Crystal record: Sr2MnNbO6 (I4/m)

Sr2MnNbO6 was modelled from Sr2CoNbO6 (I4/m) by replacing Co by Mn, then relaxing it anew from a structure of space group I4/m.

Method
VASP relaxed the cell in r2SCAN, with PBE PAW potentials (O, Mn_pv, Sr_sv, Nb_sv), a 520 eV cutoff, Gaussian smearing of 0.1 eV. That geometry also served for the hybrid HSE06 (VASP). A copy was also relaxed with PBEsol (VASP) and the machine-learned potential MACE-MPA-0.

Computing times, on virtual CPUs of a shared Intel Xeon server
Method | k-points | One run
r2SCAN (VASP) | 8×8×8 | not given
PBEsol (VASP) | 8×8×8 | not given
LAK (VASP) | 8×8×8 | not given
HSE06 (VASP) | 4×4×4 | not given
MACE-MPA-0 | n/a | under 1 s on 1 CPU
PBEsol+DMFT (w2dynamics) | 8×8×8 | 12 min on 8 CPUs
One run is the wall time to compute the 10-atom cell from scratch, at fixed geometry with those k-points, plus any analysis of its bands, orbitals and charges, which differs between methods. DMFT's k-points and times are for primitive cells, which can have fewer atoms, and one run covers its bands and all the iterations of its loop.

The formation energy's elemental references include antiferromagnetic fcc Mn. Optical values are for the mean permittivity over polarisations, from direct transitions, broadened by 0.1 eV or more, and lack excitons, local fields and phonons. They have a k-mesh of their own (12×12×12), which can leave them a few per cent off. The onset of absorption is not the band gap. In tests on known crystals, it was typically 23% too low in PBEsol and 8% too low in r2SCAN. Where d or f shells are partly filled, semilocal DFT can put their empty levels several eV too low, or make an insulator a metal, and the spectrum is then far off. Free electrons have Gaussian fillings of 0.2 eV here, and an assumed damping of 0.1 eV. In tests on transparent crystals, the index at 589 nm was typically 11% too high in PBEsol and 6% too high in r2SCAN. In tests on known metals, the reflectance of orange or red light was typically 5 points off, but up to 30 in coloured ones such as copper and gold. The spins were started parallel, and another order may lie lower.

Properties
Property | r2SCAN | HSE06 | PBEsol | MACE-MPA-0
Band gap (eV) | 0.10 | 1.96 | 0.00 | n/a
Formation energy (eV/atom) | −3.017 | n/a | −2.762 | n/a
Spin moment per atom (μB) | 0.40 | 0.40 | 0.40 | n/a
Volume per atom (Å³) | 12.50 | n/a | 12.23 | 13.03
Onset of strong absorption (10 per μm), in eV | 3.57 | n/a | n/a | n/a
Reflectance at 589 nm (%) | 16.7 | n/a | 17.9 | n/a

The r2SCAN gap is so narrow that the bands may be crossed or inverted. Dynamical mean-field theory (PBEsol+DMFT in w2dynamics; U = 6.8 eV and J = 0.76 eV on Mn d; a static U of 8 eV on O p) describes the paramagnet at 600 K. Such results depend on U and J, and a gap is typically 0.6 eV off. The paramagnet is an insulator, whose states are 59% Mn d just below the gap and 60% just above. It has a gap of about 1.4 eV and unscreened d moments of up to 3.9 μB.

Stability
At 0 K, MACE-MPA-0 finds it unstable against strain. SOGGA in the program VASP relaxes the crystal into a higher symmetry, or very nearly so.

Structure
data_Sr2MnNbO6
_symmetry_space_group_name_H-M 'I4/m'
_symmetry_Int_Tables_number 87
_cell_length_a 5.461
_cell_length_b 5.461
_cell_length_c 8.383
_cell_angle_alpha 90
_cell_angle_beta 90
_cell_angle_gamma 90
loop_
_atom_site_label
_atom_site_fract_x
_atom_site_fract_y
_atom_site_fract_z
O1 0 0 0.2649
O2 0.2063 0.2847 0
Mn1 0 0 0
Sr1 0 0.5 0.25
Nb1 0 0 0.5